Relaxed structures: GeSb2Te4

One point defect at a time was put into GeSb2Te4: Sb-on-Ge antisite; Te interstitial. The perfect cell has 28 atoms. Its lattice was held, and the atoms relaxed.

GeSb2Te4 (Pbam), relaxed in rev-vdW-DF2 (VASP):
{"group": "Pbam", "cell": {"a": 7.909, "b": 13.79, "c": 4.193}, "sites": [["Ge", "2a", 0, 0, 0], ["Sb", "4h", 0.1557, 0.3545, 0.5], ["Te", "4g", 0.1035, 0.7956, 0], ["Te", "4h", 0.2493, 0.053, 0.5]]}

A neutral Sb-on-Ge antisite in GeSb2Te4 (Pbam), 28-atom cell, relaxed in r2SCAN+rVV10 (VASP):
{"group": "C2/m", "cell": {"a": 16.047, "b": 8.321, "c": 14.016, "beta": 90.0}, "sites": [["Ge", "2b", 0, 0.5, 0], ["Ge", "4i", 0.2492, 0, 0.4994], ["Sb", "2a", 0, 0, 0], ["Sb", "8j", 0.0826, 0.2514, 0.3596], ["Sb", "8j", 0.1667, 0.2658, 0.8533], ["Te", "4i", 0.0448, 0.5, 0.799], ["Te", "4i", 0.0579, 0, 0.7949], ["Te", "4i", 0.1961, 0, 0.2989], ["Te", "4i", 0.1993, 0.5, 0.3012], ["Te", "8j", 0.1263, 0.2592, 0.0489], ["Te", "8j", 0.1278, 0.2504, 0.552]]}

A neutral Sb-on-Ge antisite in GeSb2Te4 (Pbam), 28-atom cell, relaxed in rev-vdW-DF2 (VASP):
{"group": "C2/m", "cell": {"a": 15.818, "b": 8.387, "c": 13.79, "beta": 90.0}, "sites": [["Ge", "2b", 0, 0.5, 0], ["Ge", "4i", 0.2493, 0, 0.4991], ["Sb", "2a", 0, 0, 0], ["Sb", "8j", 0.0764, 0.2516, 0.3556], ["Sb", "8j", 0.174, 0.2566, 0.8489], ["Te", "4i", 0.0489, 0.5, 0.7944], ["Te", "4i", 0.0559, 0, 0.7889], ["Te", "4i", 0.196, 0, 0.2943], ["Te", "4i", 0.1986, 0.5, 0.2967], ["Te", "8j", 0.1256, 0.2505, 0.5547], ["Te", "8j", 0.1284, 0.2585, 0.0525]]}

A neutral Te interstitial in GeSb2Te4 (Pbam), 28-atom cell, relaxed in r2SCAN+rVV10 (VASP):
{"group": "C2/m", "cell": {"a": 16.047, "b": 8.321, "c": 14.016, "beta": 90.0}, "sites": [["Ge", "2a", 0, 0, 0], ["Ge", "2b", 0, 0.5, 0], ["Ge", "4i", 0.2345, 0, 0.5133], ["Sb", "8j", 0.0807, 0.2587, 0.3596], ["Sb", "8j", 0.1681, 0.25, 0.8597], ["Te", "2c", 0, 0, 0.5], ["Te", "4i", 0.0525, 0.5, 0.8009], ["Te", "4i", 0.0526, 0, 0.7998], ["Te", "4i", 0.1953, 0, 0.3094], ["Te", "4i", 0.2006, 0.5, 0.2931], ["Te", "8j", 0.1224, 0.2494, 0.052], ["Te", "8j", 0.1331, 0.2954, 0.5512]]}

A neutral Te interstitial in GeSb2Te4 (Pbam), 28-atom cell, relaxed in rev-vdW-DF2 (VASP):
{"group": "C2/m", "cell": {"a": 15.818, "b": 8.387, "c": 13.79, "beta": 90.0}, "sites": [["Ge", "2a", 0, 0, 0], ["Ge", "2b", 0, 0.5, 0], ["Ge", "4i", 0.2301, 0, 0.5169], ["Sb", "8j", 0.0758, 0.2579, 0.3547], ["Sb", "8j", 0.1738, 0.2502, 0.8553], ["Te", "2c", 0, 0, 0.5], ["Te", "4i", 0.0526, 0.5, 0.7969], ["Te", "4i", 0.0529, 0, 0.7953], ["Te", "4i", 0.1967, 0, 0.3059], ["Te", "4i", 0.2, 0.5, 0.2874], ["Te", "8j", 0.1246, 0.2492, 0.0536], ["Te", "8j", 0.1313, 0.3011, 0.5525]]}
